Relaxed structures: Ga2S2Te

In Ga2S2Te, a fraction x of the Te atoms was replaced by Se. Every composition used one cell of 10 atoms with 2 of these sites, and the atoms and the lattice relaxed.

Ga4S4TeSe (Imm2), relaxed in LDA (GPAW):
{"group": "Imm2", "cell": {"a": 6.812, "b": 6.966, "c": 10.142}, "sites": [["Ga", "4c", 0.2282, 0.5, 0.7508], ["Ga", "4d", 0, 0.2247, 0.0024], ["S", "4c", 0.2483, 0.5, 0.5259], ["S", "4d", 0, 0.2532, 0.7778], ["Se", "2a", 0, 0, 0.3938], ["Te", "2b", 0, 0.5, 0.1658]]}

Ga2S2Se (I41md), relaxed in LDA (GPAW):
{"group": "I4_1md", "cell": {"a": 6.787, "c": 10.29}, "sites": [["Ga", "8b", 0, 0.2296, 0.7474], ["S", "8b", 0, 0.248, 0.9691], ["Se", "4a", 0, 0, 0.3554]]}
